Relaxed structures: NiIrCo

In NiIrCo, every Ir atom was replaced by Al, Rh or Pt. Each began in the structure of NiIrCo, and the atoms and the lattice relaxed within its symmetry.

NiRhCo (P3m1), spin-polarized, relaxed in PBEsol (VASP) (doubtful):
{"group": "P3m1", "cell": {"a": 2.569, "c": 6.122}, "sites": [["Co", "1a", 0, 0, 0.992], ["Ni", "1b", "1/3", "2/3", 0.6774], ["Rh", "1c", "2/3", "1/3", 0.3306]]}

NiAlCo (P3m1), held on the lattice of NiIrCo, spin-polarized, relaxed in PBEsol (VASP):
{"group": "P3m1", "cell": {"a": 2.601, "c": 6.111}, "sites": [["Al", "1c", "2/3", "1/3", 0.3342], ["Co", "1a", 0, 0, 0.0003], ["Ni", "1b", "1/3", "2/3", 0.6655]]}
